Relaxed structures: In2GaAl3P2N4

Biaxial strain was applied to In2GaAl3P2N4 in the (001) plane. Positive strain is tensile. Indices refer to the conventional cell of the ordered crystal (P1). The atoms and the rest of the lattice relaxed, so that the only stress is the imposed one.

In2GaAl3P2N4 (P1), +1.2% biaxial strain in the (001) plane, relaxed in PBE (VASP):
12
Lattice="-3.1202 -0.0845 5.2792 -2.9864 0.0846 -5.2796 0.0045 -5.731 0.0005" pbc="T T T"
P -3.902 -3.56 -3.621
Al -3.657 -0.182 -3.544
N -2.974 -0.463 -1.698
Al -1.104 -5.579 -1.472
N -0.997 -3.659 -1.544
In -2.939 -2.69 -1.513
Al -4.224 -5.597 -0.28
N -4.276 -3.684 -0.13
N -6.043 -0.676 -0.084
In -3.365 -3.159 1.783
P -3.106 -0.62 1.751
Ga -3.014 -2.826 5.074

In2GaAl3P2N4 (P1), +2.4% biaxial strain in the (001) plane, relaxed in PBE (VASP):
12
Lattice="-3.1568 -0.0863 5.2396 -3.0222 0.0863 -5.2405 0.0045 -5.799 0.0014" pbc="T T T"
P -3.966 -3.612 -3.593
Al -3.702 -0.174 -3.518
N -3.002 -0.472 -1.687
Al -1.117 -5.642 -1.462
N -1.019 -3.706 -1.534
In -2.97 -2.721 -1.502
Al -4.275 -5.66 -0.276
N -4.335 -3.732 -0.131
N -6.109 -0.685 -0.08
P -3.131 -0.632 1.737
In -3.397 -3.182 1.769
Ga -3.048 -2.868 5.039

In2GaAl3P2N4 (P1), +3.6% biaxial strain in the (001) plane, relaxed in PBE (VASP):
12
Lattice="-3.1933 -0.0879 5.2045 -3.0581 0.0879 -5.2061 0.0046 -5.8669 0.0022" pbc="T T T"
P -4.028 -3.662 -3.567
Al -3.745 -0.168 -3.495
N -3.031 -0.48 -1.677
Al -1.131 -5.705 -1.453
N -1.04 -3.752 -1.526
In -3 -2.751 -1.493
Al -4.325 -5.722 -0.272
N -4.393 -3.779 -0.132
N -6.176 -0.691 -0.077
P -3.159 -0.643 1.725
In -3.431 -3.206 1.755
Ga -3.082 -2.912 5.009

In2GaAl3P2N4 (P1), +3.6% biaxial strain in the (001) plane, other dimensions held, relaxed in PBE (VASP):
12
Lattice="-3.1946 -0.0861 5.3241 -3.0568 0.0861 -5.3241 0.0046 -5.8669 0" pbc="T T T"
P -4.009 -3.652 -3.651
Al -3.746 -0.169 -3.573
N -3.041 -0.478 -1.715
N -1.026 -3.748 -1.564
Al -1.13 -5.708 -1.488
In -3.006 -2.762 -1.534
Al -4.324 -5.725 -0.277
N -4.378 -3.774 -0.13
N -6.185 -0.685 -0.077
In -3.436 -3.216 1.795
P -3.174 -0.639 1.768
Ga -3.085 -2.915 5.12
